Orthorhombic Cr2BiBr2I from first principles

This crystal was modelled from Cr2PBr2I (Pmm2; itself made from CrSBr by substitution) by replacing P by Bi.

rev-vdW-DF2: plane-wave DFT (VASP), gave the structure
r2SCAN+rVV10: meta-GGA DFT (VASP), at the rev-vdW-DF2 geometry

Computing times, on virtual CPUs of a shared server
Method | k-points | One run
rev-vdW-DF2 (VASP) | 10×7×5 | 3.3 min on 8 CPUs
r2SCAN+rVV10 (VASP) | 10×7×5 | 8 min on 4 CPUs
HSE06 (VASP) | 5×4×3 | 9.9 min on 12 CPUs
One run is the wall time to compute the 6-atom cell from scratch, at fixed geometry with those k-points, plus any analysis of its bands, orbitals and charges, which differs between methods.

A machine-learned potential finds that this structure, once disturbed, distorts and gains at least 7 meV per atom. The density of states is a broadened average over interpolated bands, and can be 20% or more from the value at the Fermi level itself. The formation energy's elemental references include the Br2 molecule and the I2 molecule. The spins were started parallel, and another order may lie lower. A review of the runs doubts the spin moment per atom, as the k-mesh, or the interpolation on it, may be too coarse.

Method | Formation energy (eV/atom) | Spin moment per atom (μB) | Volume per atom (Å³) | Density of states at E_F (states/eV per atom)
rev-vdW-DF2 | −0.357 | 1.10 | 27.27 | 0.47
r2SCAN+rVV10 | n/a | 1.10 | n/a | 0.38

It has no band gap in rev-vdW-DF2, and the states at the Fermi level are mainly Cr d.

At 0 K, local-orbital LDA in the program CP2K finds no imaginary vibration at the zone centre.

{"space_group": "Pmm2 (No. 25)", "abc_angstrom": [3.629, 5.784, 7.794], "angles": [90, 90, 90], "sites": [["Bi", "1d", 0.5, 0.5, 0.8677], ["Cr", "1c", 0.5, 0, 0.8499], ["Cr", "1b", 0, 0.5, 0.1564], ["Br", "1a", 0, 0, 0.6316], ["Br", "1d", 0.5, 0.5, 0.3789], ["I", "1a", 0, 0, 0.1155]]}